Relaxed structures: Ti3MoAl2

In Ti3MoAl2, a fraction x of the Al atoms was replaced by Co. Every composition used one cell of 12 atoms with 4 of these sites, and the atoms and the lattice relaxed.

Ti6Mo2Al3Co (Cmmm), spin-polarized, relaxed in PBEsol (VASP):
{"group": "Cmmm", "cell": {"a": 4.45, "b": 13.337, "c": 6.113}, "sites": [["Al", "2c", 0, 0.5, 0.5], ["Al", "4j", 0, 0.167, 0.5], ["Co", "2b", 0, 0.5, 0], ["Mo", "4i", 0, 0.1642, 0], ["Ti", "4k", 0, 0, 0.2327], ["Ti", "8n", 0, 0.3349, 0.233]]}

Ti3MoAlCo (Amm2), spin-polarized, relaxed in PBEsol (VASP):
{"group": "Amm2", "cell": {"a": 6.054, "b": 4.395, "c": 13.152}, "sites": [["Al", "2b", 0.5, 0, 0.4974], ["Al", "2b", 0.5, 0, 0.835], ["Co", "2a", 0, 0, 0.5022], ["Co", "2b", 0.5, 0, 0.1652], ["Mo", "2a", 0, 0, 0.1643], ["Mo", "2a", 0, 0, 0.8359], ["Ti", "4c", 0.2385, 0, 0.0055], ["Ti", "4c", 0.2398, 0, 0.3293], ["Ti", "4c", 0.2441, 0, 0.6651]]}

Ti6Mo2AlCo3 (Cmmm), spin-polarized, relaxed in PBEsol (VASP):
{"group": "Cmmm", "cell": {"a": 4.301, "b": 12.982, "c": 6.028}, "sites": [["Al", "2c", 0, 0.5, 0.5], ["Co", "2b", 0, 0.5, 0], ["Co", "4j", 0, 0.1608, 0.5], ["Mo", "4i", 0, 0.1634, 0], ["Ti", "4k", 0, 0, 0.2405], ["Ti", "8n", 0, 0.3293, 0.25]]}

Ti3MoCo2 (Cmmm), spin-polarized, relaxed in PBEsol (VASP):
{"group": "Cmmm", "cell": {"a": 4.247, "b": 12.755, "c": 5.973}, "sites": [["Co", "2b", 0, 0.5, 0], ["Co", "2c", 0, 0.5, 0.5], ["Co", "4j", 0, 0.1643, 0.5], ["Mo", "4i", 0, 0.1633, 0], ["Ti", "4k", 0, 0, 0.2528], ["Ti", "8n", 0, 0.3346, 0.254]]}
